Crystal record: AlScGa (P63/mmc)

This crystal was derived from MgScGa (P63/mmc) by replacing Mg by Al.

We optimised the atoms and lattice with plane-wave r2SCAN in our DFT code, keeping the symmetry. For comparison we relaxed it with the hybrid HSE06 (our DFT code), PBEsol (our DFT code) and the machine-learned potential PET-OMat-S.

Computing times, on virtual CPUs of a shared Intel Xeon server
Method | k-points | One run
r2SCAN (our DFT code) | 9×9×7 | 37 s on 1 CPU
r2SCAN (VASP) | 9×9×7 | not given
PBEsol (our DFT code) | 9×9×7 | 23 s on 1 CPU
HSE06 (our DFT code) | 7×7×6 | 50 s on 4 CPUs
PET-OMat-S | n/a | under 1 s on 1 CPU
One run is the wall time to compute the 6-atom cell from scratch, at fixed geometry with those k-points, plus any analysis of its bands, orbitals and charges, which differs between methods.

A machine-learned potential finds that this structure, once disturbed, distorts and gains at least 134 meV per atom. HSE06 tends to make a metal's bands too wide and its moments too large, so a GGA is often nearer to measurement. The density of states is a broadened average over interpolated bands, and can be 20% or more from the value at the Fermi level itself.

{"space_group": "P63/mmc (No. 194)", "abc_angstrom": [4.671, 4.671, 5.67], "angles": [90, 90, 120], "sites": [["Al", "2a", 0, 0, 0], ["Sc", "2c", 0.3333, 0.6667, 0.25], ["Ga", "2d", 0.6667, 0.3333, 0.25]]}

Property | r2SCAN | HSE06 | PBEsol | PET-OMat-S
Formation energy (eV/atom) | −0.390 | −0.372 | −0.401 | −0.368
Volume per atom (Å³) | 17.86 | 18.06 | 17.56 | 18.29
Density of states at E_F (states/eV per atom) | 0.67 | 0.58 | 0.70 | n/a
Highest phonon at Γ (cm⁻¹) | n/a | n/a | 275 | 276

It has no band gap in r2SCAN. It has none in HSE06 either.

At 0 K, PBEsol finds no imaginary vibration at the zone centre, though PET-OMat-S finds it unstable against strain.